Computed properties of PtGe4S2Te3 (Cm)

PtGe4S2Te3 was modelled from SnGe4S2Te3 (Cm; itself made from GeTe by substitution) by replacing Sn by Pt.

Method
We optimised the atoms and lattice with plane-wave PBEsol in GPAW, keeping the symmetry. We then ran the hybrid HSE06 (VASP) on the result. For comparison we relaxed it with the machine-learned potential SevenNet-l3i5.

Computing times, on virtual CPUs of a shared Intel Xeon server
Method | k-points | One run
PBEsol (GPAW) | 10×10×2 | 90 s on 6 CPUs
r2SCAN (VASP) | 10×10×2 | not given
HSE06 (VASP) | 10×10×2 | not given
SevenNet-l3i5 | n/a | under 1 s on 1 CPU
One run is the wall time to compute the 10-atom cell from scratch, at fixed geometry with those k-points, plus any analysis of its bands, orbitals and charges, which differs between methods. HSE06 (VASP) takes its exact exchange from every second k-point along each axis.

A machine-learned potential finds that this structure, once disturbed, distorts and gains at least 26 meV per atom. The formation energy's elemental references include the S8 molecule. HSE06 tends to make a metal's bands too wide and its moments too large, so a GGA is often nearer to measurement. The density of states is a broadened average over interpolated bands, and can be 20% or more from the value at the Fermi level itself.

Structure
Monoclinic, Cm (No. 8), with a = 6.921 Å, b = 4.002 Å, c = 15.896 Å, β = 98.0°
S 2a (0.322, 0, 0.8843), 2a (0.934, 0, 0.6995)
Ge 2a (0.991, 0, 0.9710), 2a (0.570, 0, 0.7874), 2a (0.829, 0, 0.4217), 2a (0.412, 0, 0.1969)
Pt 2a (0.225, 0, 0.6260)
Te 2a (0.524, 0, 0.5354), 2a (0.123, 0, 0.3123), 2a (0.715, 0, 0.0865)

Stability
At 0 K, SevenNet-l3i5 finds it unstable, with imaginary vibration in a supercell of 40 atoms (down to 32i cm⁻¹).

Properties
Method | Formation energy (eV/atom) | Volume per atom (Å³) | Bulk modulus (GPa) | Density of states at E_F (states/eV per atom)
PBEsol | −0.119 | 21.80 | n/a | 0.48
HSE06 | n/a | n/a | n/a | 0.30
SevenNet-l3i5 | −0.124 | 24.60 | 34 | n/a

It has no band gap in PBEsol. It has none in HSE06 either.